Relaxed structures: TaW2MoSe8

In TaW2MoSe8, every Se atom was replaced by S or Te. Each began in the structure of TaW2MoSe8, and the atoms and the lattice relaxed within its symmetry.

TaW2MoSe8 (Pmm2), relaxed in optB88-vdW (CP2K):
{"group": "Pmm2", "cell": {"a": 3.383, "b": 13.209, "c": 5.863}, "sites": [["Mo", "1b", 0, 0.5, 0.3342], ["Se", "2g", 0, 0.1264, 0.3333], ["Se", "2g", 0, 0.3713, 0.6652], ["Se", "2h", 0.5, 0.1265, 0.8331], ["Se", "2h", 0.5, 0.3726, 0.1689], ["Ta", "1d", 0.5, 0.5, 0.8318], ["W", "1a", 0, 0, 0.6665], ["W", "1c", 0.5, 0, 0.1665]]}

TaW2MoS8 (Pmm2), relaxed in r2SCAN+rVV10 (VASP):
{"group": "Pmm2", "cell": {"a": 3.218, "b": 12.305, "c": 5.575}, "sites": [["Mo", "1b", 0, 0.5, 0.3348], ["S", "2g", 0, 0.1256, 0.3334], ["S", "2g", 0, 0.3723, 0.6636], ["S", "2h", 0.5, 0.1256, 0.8333], ["S", "2h", 0.5, 0.3743, 0.1704], ["Ta", "1d", 0.5, 0.5, 0.8305], ["W", "1a", 0, 0, 0.6667], ["W", "1c", 0.5, 0, 0.1667]]}

TaW2MoS8 (Pmm2), relaxed in rev-vdW-DF2 (VASP):
{"group": "Pmm2", "cell": {"a": 3.211, "b": 12.221, "c": 5.564}, "sites": [["Mo", "1b", 0, 0.5, 0.3342], ["S", "2g", 0, 0.1277, 0.3334], ["S", "2g", 0, 0.3703, 0.6631], ["S", "2h", 0.5, 0.1277, 0.8334], ["S", "2h", 0.5, 0.3721, 0.1706], ["Ta", "1d", 0.5, 0.5, 0.8313], ["W", "1a", 0, 0, 0.6667], ["W", "1c", 0.5, 0, 0.1667]]}

TaW2MoS8 (Pmm2), relaxed in optB88-vdW (CP2K):
{"group": "Pmm2", "cell": {"a": 3.239, "b": 12.368, "c": 5.611}, "sites": [["Mo", "1b", 0, 0.5, 0.3344], ["S", "2g", 0, 0.1262, 0.333], ["S", "2g", 0, 0.3719, 0.6652], ["S", "2h", 0.5, 0.1262, 0.8329], ["S", "2h", 0.5, 0.373, 0.1694], ["Ta", "1d", 0.5, 0.5, 0.8319], ["W", "1a", 0, 0, 0.6663], ["W", "1c", 0.5, 0, 0.1663]]}

TaW2MoTe8 (Pmm2), relaxed in rev-vdW-DF2 (VASP):
{"group": "Pmm2", "cell": {"a": 3.575, "b": 13.922, "c": 6.187}, "sites": [["Mo", "1b", 0, 0.5, 0.343], ["Ta", "1d", 0.5, 0.5, 0.8225], ["Te", "2g", 0, 0.13, 0.3334], ["Te", "2g", 0, 0.3648, 0.6639], ["Te", "2h", 0.5, 0.1297, 0.8337], ["Te", "2h", 0.5, 0.3717, 0.1692], ["W", "1a", 0, 0, 0.6665], ["W", "1c", 0.5, 0, 0.1675]]}

TaW2MoTe8 (Pmm2), relaxed in optB88-vdW (CP2K):
{"group": "Pmm2", "cell": {"a": 3.655, "b": 14.333, "c": 6.332}, "sites": [["Mo", "1b", 0, 0.5, 0.3397], ["Ta", "1d", 0.5, 0.5, 0.8258], ["Te", "2g", 0, 0.1257, 0.3336], ["Te", "2g", 0, 0.3699, 0.6647], ["Te", "2h", 0.5, 0.1257, 0.8337], ["Te", "2h", 0.5, 0.3743, 0.1684], ["W", "1a", 0, 0, 0.6668], ["W", "1c", 0.5, 0, 0.167]]}

TaW2MoS8 (Pmm2), held on the lattice of TaW2MoSe8, relaxed in r2SCAN+rVV10 (VASP):
{"group": "Pmm2", "cell": {"a": 3.348, "b": 13.008, "c": 5.803}, "sites": [["Mo", "1b", 0, 0.5, 0.3348], ["S", "2g", 0, 0.1161, 0.3338], ["S", "2g", 0, 0.3822, 0.6632], ["S", "2h", 0.5, 0.1161, 0.8338], ["S", "2h", 0.5, 0.3842, 0.17], ["Ta", "1d", 0.5, 0.5, 0.8298], ["W", "1a", 0, 0, 0.667], ["W", "1c", 0.5, 0, 0.1671]]}

TaW2MoS8 (Pmm2), held on the lattice of TaW2MoSe8, relaxed in rev-vdW-DF2 (VASP):
{"group": "Pmm2", "cell": {"a": 3.341, "b": 12.935, "c": 5.793}, "sites": [["Mo", "1b", 0, 0.5, 0.3344], ["S", "2g", 0, 0.1178, 0.3338], ["S", "2g", 0, 0.3806, 0.6627], ["S", "2h", 0.5, 0.1177, 0.8338], ["S", "2h", 0.5, 0.3825, 0.1702], ["Ta", "1d", 0.5, 0.5, 0.8304], ["W", "1a", 0, 0, 0.6671], ["W", "1c", 0.5, 0, 0.1671]]}

TaW2MoS8 (Pmm2), held on the lattice of TaW2MoSe8, relaxed in optB88-vdW (CP2K):
{"group": "Pmm2", "cell": {"a": 3.384, "b": 13.209, "c": 5.863}, "sites": [["Mo", "1b", 0, 0.5, 0.3345], ["S", "2g", 0, 0.1153, 0.3335], ["S", "2g", 0, 0.3831, 0.665], ["S", "2h", 0.5, 0.1153, 0.8335], ["S", "2h", 0.5, 0.3844, 0.1685], ["Ta", "1d", 0.5, 0.5, 0.8308], ["W", "1a", 0, 0, 0.6668], ["W", "1c", 0.5, 0, 0.1668]]}
